Relaxed structures: PtO2

The crystal structure of PtO2 was changed from rutile to Pnnm or fluorite. The composition was held, and the atoms and the lattice relaxed within each structure's symmetry.

PtO2 (P42/mnm), unstable to distortion according to a learned potential, relaxed in r2SCAN (VASP):
{"group": "P4_2/mnm", "cell": {"a": 4.546, "c": 3.193}, "sites": [["O", "4f", 0.1907, 0.8093, 0.5], ["Pt", "2a", 0, 0, 0]]}

PtO2 (P42/mnm), unstable to distortion according to a learned potential, relaxed in vdW-DF-cx (SIESTA):
{"group": "P4_2/mnm", "cell": {"a": 4.518, "c": 3.23}, "sites": [["O", "4f", 0.1901, 0.8099, 0.5], ["Pt", "2a", 0, 0, 0]]}

PtO2 (Pnnm), relaxed in vdW-DF-cx (SIESTA):
{"group": "Pnnm", "cell": {"a": 4.438, "b": 4.563, "c": 3.162}, "sites": [["O", "4g", 0.1291, 0.7535, 0.5], ["Pt", "2a", 0, 0, 0]]}

PtO2 (Fm-3m), unstable to distortion according to a learned potential, relaxed in r2SCAN (VASP) (doubtful):
{"group": "Fm-3m", "cell": {"a": 5.012}, "sites": [["O", "8c", 0.25, 0.25, 0.25], ["Pt", "4a", 0, 0, 0]]}

PtO2 (Fm-3m), unstable to distortion according to a learned potential, relaxed in PBE (GPAW):
{"group": "Fm-3m", "cell": {"a": 5.052}, "sites": [["O", "8c", 0.25, 0.25, 0.25], ["Pt", "4a", 0, 0, 0]]}

PtO2 (Fm-3m), unstable to distortion according to a learned potential, relaxed in vdW-DF-cx (SIESTA):
{"group": "Fm-3m", "cell": {"a": 5.004}, "sites": [["O", "8c", 0.25, 0.25, 0.25], ["Pt", "4a", 0, 0, 0]]}
